Computed properties of WMn2 (Fd-3m)

The starting structure is a calculated one, made by putting other elements into a structure from the Materials Project or the Crystallography Open Database and relaxing it with the learned potential PET-OMat.

How was it computed?
VASP relaxed the cell in r2SCAN, with PBE PAW potentials (Mn_pv, W_sv), a 500 eV cutoff, Gaussian smearing of 0.1 eV. A copy was also relaxed with PBEsol (VASP).

Computing times, on virtual CPUs of a shared Intel Xeon server
Method | k-points | One run
r2SCAN (VASP) | 10×10×10 | not given
r2SCAN (GPAW) | 10×10×10 | 1.7 min on 8 CPUs
PBEsol (VASP) | 10×10×10 | not given
MS2 (VASP) | 10×10×10 | not given
RPA@r2SCAN (VASP) | n/a | not given
PBEsol+DMFT (w2dynamics) | 16×16×16 | not given
One run is the wall time to compute the 6-atom cell from scratch, at fixed geometry with those k-points, plus any analysis of its bands, orbitals and charges, which differs between methods. The RPA's time for a cell covers about twenty starts of its program, on the primitive cell and several k-meshes, which count as one run. DMFT's k-points and times are for primitive cells, which can have fewer atoms, and one run covers its bands and all the iterations of its loop.

The properties listed below are for a state with no moment on Mn. The formation energy's elemental references include antiferromagnetic fcc Mn. The density of states is a broadened average over interpolated bands, and can be 20% or more from the value at the Fermi level itself.

What does the calculation predict?
Property | r2SCAN | PBEsol
Formation energy (eV/atom) | 0.240 | −0.125
Volume per atom (Å³) | 12.16 | 12.02
Density of states at E_F (states/eV per atom) | 1.12 | 1.18
Highest phonon at Γ (cm⁻¹) | n/a | 330

It has no band gap in r2SCAN, and the states at the Fermi level are mainly Mn d and W d. The machine-learned potential MACE-MPA-0 disagrees on the highest TO phonon at Γ, giving 202 cm⁻¹. Dynamical mean-field theory (PBEsol+DMFT in w2dynamics; U = 6 eV and J = 0.76 eV on Mn d) describes the paramagnet at 600 K. Such results depend on U and J. The paramagnet is a Fermi liquid. It has a mass enhancement of 1.4 and no large unscreened d moment.

What is known of its stability?
At 0 K, PBEsol finds no imaginary vibration at the zone centre, though the machine-learned potential MACE-MPA-0 finds a vibration that is very soft or unstable. In r2SCAN it is unstable against its elements. The RPA's numerical error is about 5 meV per atom in a crystal with a clear gap and 15 in one without, or at times three times that, so it doesn't resolve smaller differences. Its formation energies count from magnetic elements whose own energies can be 0.1 to 0.2 eV per atom off. In RPA@r2SCAN (VASP), at the r2SCAN geometry, this crystal's formation energy from the elements is −0.056 eV/atom.

Where are the atoms?
{"space_group": "Fd-3m (No. 227, origin choice 1)", "abc_angstrom": [6.633, 6.633, 6.633], "angles": [90, 90, 90], "sites": [["Mn", "16d", 0.125, 0.125, 0.625], ["W", "8a", 0, 0, 0]]}